Relaxed structures: BeS

In BeS, a fraction x of the S atoms was replaced by O. Every composition used one cell of 8 atoms with 4 of these sites, and the atoms and the lattice relaxed.

BeS (F-43m), relaxed in r2SCAN0 (VASP):
{"group": "F-43m", "cell": {"a": 4.857}, "sites": [["Be", "4a", 0, 0, 0], ["S", "4c", 0.25, 0.25, 0.25]]}

Be4S3O (P-43m), relaxed in r2SCAN (our DFT code):
{"group": "P-43m", "cell": {"a": 4.61}, "sites": [["Be", "4e", 0.2793, 0.2793, 0.2793], ["O", "1b", 0.5, 0.5, 0.5], ["S", "3d", 0, 0, 0.5]]}

Be4S3O (P-43m), relaxed in PBEsol (our DFT code):
{"group": "P-43m", "cell": {"a": 4.585}, "sites": [["Be", "4e", 0.2798, 0.2798, 0.2798], ["O", "1b", 0.5, 0.5, 0.5], ["S", "3d", 0, 0, 0.5]]}

Be4S3O (P-43m), relaxed in AM05 (VASP):
{"group": "P-43m", "cell": {"a": 4.595}, "sites": [["Be", "4e", 0.2796, 0.2796, 0.2796], ["O", "1b", 0.5, 0.5, 0.5], ["S", "3d", 0, 0, 0.5]]}

Be4S3O (P-43m), relaxed in r2SCAN+D4 (our DFT code):
{"group": "P-43m", "cell": {"a": 4.595}, "sites": [["Be", "4e", 0.2795, 0.2795, 0.2795], ["O", "1b", 0.5, 0.5, 0.5], ["S", "3d", 0, 0, 0.5]]}

Be4S3O (P-43m), relaxed in HSE06 (VASP):
{"group": "P-43m", "cell": {"a": 4.594}, "sites": [["Be", "4e", 0.2795, 0.2795, 0.2795], ["O", "1b", 0.5, 0.5, 0.5], ["S", "3d", 0, 0, 0.5]]}

Be4SO3 (P-43m), relaxed in r2SCAN (our DFT code):
{"group": "P-43m", "cell": {"a": 4.095}, "sites": [["Be", "4e", 0.226, 0.226, 0.226], ["O", "3d", 0, 0, 0.5], ["S", "1b", 0.5, 0.5, 0.5]]}

Be4SO3 (P-43m), relaxed in PBEsol (our DFT code):
{"group": "P-43m", "cell": {"a": 4.088}, "sites": [["Be", "4e", 0.2256, 0.2256, 0.2256], ["O", "3d", 0, 0, 0.5], ["S", "1b", 0.5, 0.5, 0.5]]}

Be4SO3 (P-43m), relaxed in AM05 (VASP):
{"group": "P-43m", "cell": {"a": 4.097}, "sites": [["Be", "4e", 0.2257, 0.2257, 0.2257], ["O", "3d", 0, 0, 0.5], ["S", "1b", 0.5, 0.5, 0.5]]}

Be4SO3 (P-43m), relaxed in r2SCAN+D4 (our DFT code):
{"group": "P-43m", "cell": {"a": 4.084}, "sites": [["Be", "4e", 0.2259, 0.2259, 0.2259], ["O", "3d", 0, 0, 0.5], ["S", "1b", 0.5, 0.5, 0.5]]}

Be4SO3 (P-43m), relaxed in HSE06 (VASP):
{"group": "P-43m", "cell": {"a": 4.086}, "sites": [["Be", "4e", 0.2258, 0.2258, 0.2258], ["O", "3d", 0, 0, 0.5], ["S", "1b", 0.5, 0.5, 0.5]]}

BeO (F-43m), relaxed in AM05 (VASP):
{"group": "F-43m", "cell": {"a": 3.808}, "sites": [["Be", "4a", 0, 0, 0], ["O", "4c", 0.25, 0.25, 0.25]]}

BeO (F-43m), relaxed in MS-PBEl (VASP):
{"group": "F-43m", "cell": {"a": 3.825}, "sites": [["Be", "4a", 0, 0, 0], ["O", "4c", 0.25, 0.25, 0.25]]}

BeO (F-43m), relaxed in r2SCAN0 (VASP):
{"group": "F-43m", "cell": {"a": 3.778}, "sites": [["Be", "4a", 0, 0, 0], ["O", "4c", 0.25, 0.25, 0.25]]}
